Relaxed structures: TiCoSi

Films of TiCoSi with (100) faces were cut to different thicknesses. Each has the bulk's composition, and bare surfaces. Indices refer to the conventional cell of the ordered crystal (Pnma). The in-plane lattice was held at the bulk's, and all atoms relaxed.

The (100) surface of TiCoSi (Pnma), 6.1 Å film, relaxed in PBE (GPAW):
12
Lattice="3.7123 0 0 0 6.9035 0 0 0 18.8351" pbc="T T F"
Si 0.928 0.474 6.496
Co 2.784 6.528 7.305
Ti 2.784 2.021 7.705
Ti 0.928 5.015 8.029
Co 0.928 0.481 8.937
Si 0.928 2.741 9.298
Si 2.784 6.193 9.537
Co 2.784 3.932 9.898
Ti 2.784 1.563 10.806
Ti 0.928 5.472 11.13
Co 0.928 3.077 11.53
Si 2.784 3.925 12.339

The (100) surface of TiCoSi (Pnma), 9.2 Å film, relaxed in PBE (GPAW):
18
Lattice="3.7123 0 0 0 6.9035 0 0 0 21.894" pbc="T T F"
Si 0.928 0.539 6.516
Co 2.784 6.5 7.233
Ti 2.784 2.072 7.752
Ti 0.928 4.929 7.917
Co 0.928 0.424 8.91
Si 0.928 2.735 9.43
Si 2.784 6.088 9.394
Co 2.784 3.902 10.093
Ti 2.784 1.416 10.795
Ti 0.928 5.487 11.099
Co 0.928 3.001 11.801
Si 0.928 0.815 12.5
Si 2.784 4.169 12.464
Co 2.784 6.479 12.984
Ti 2.784 1.974 13.977
Ti 0.928 4.832 14.142
Co 0.928 0.404 14.661
Si 2.784 6.364 15.378

The (100) surface of TiCoSi (Pnma), 12.2 Å film, relaxed in PBE (GPAW):
24
Lattice="3.7123 0 0 0 6.9035 0 0 0 24.9529" pbc="T T F"
Si 0.928 0.49 6.44
Co 2.784 6.493 7.189
Ti 2.784 2.004 7.792
Ti 0.928 4.924 7.954
Co 0.928 0.464 8.842
Si 2.784 6.13 9.376
Si 0.928 2.726 9.461
Co 2.784 3.923 10.042
Ti 2.784 1.394 10.852
Ti 0.928 5.597 11.073
Co 0.928 3.022 11.806
Si 2.784 4.255 12.336
Si 0.928 0.803 12.617
Co 2.784 6.474 13.146
Ti 2.784 2.146 13.88
Ti 0.928 4.846 14.101
Co 0.928 0.471 14.911
Si 2.784 6.178 15.492
Si 0.928 2.678 15.577
Co 2.784 3.916 16.111
Ti 2.784 1.472 16.999
Ti 0.928 5.455 17.161
Co 0.928 3.041 17.764
Si 2.784 3.942 18.513
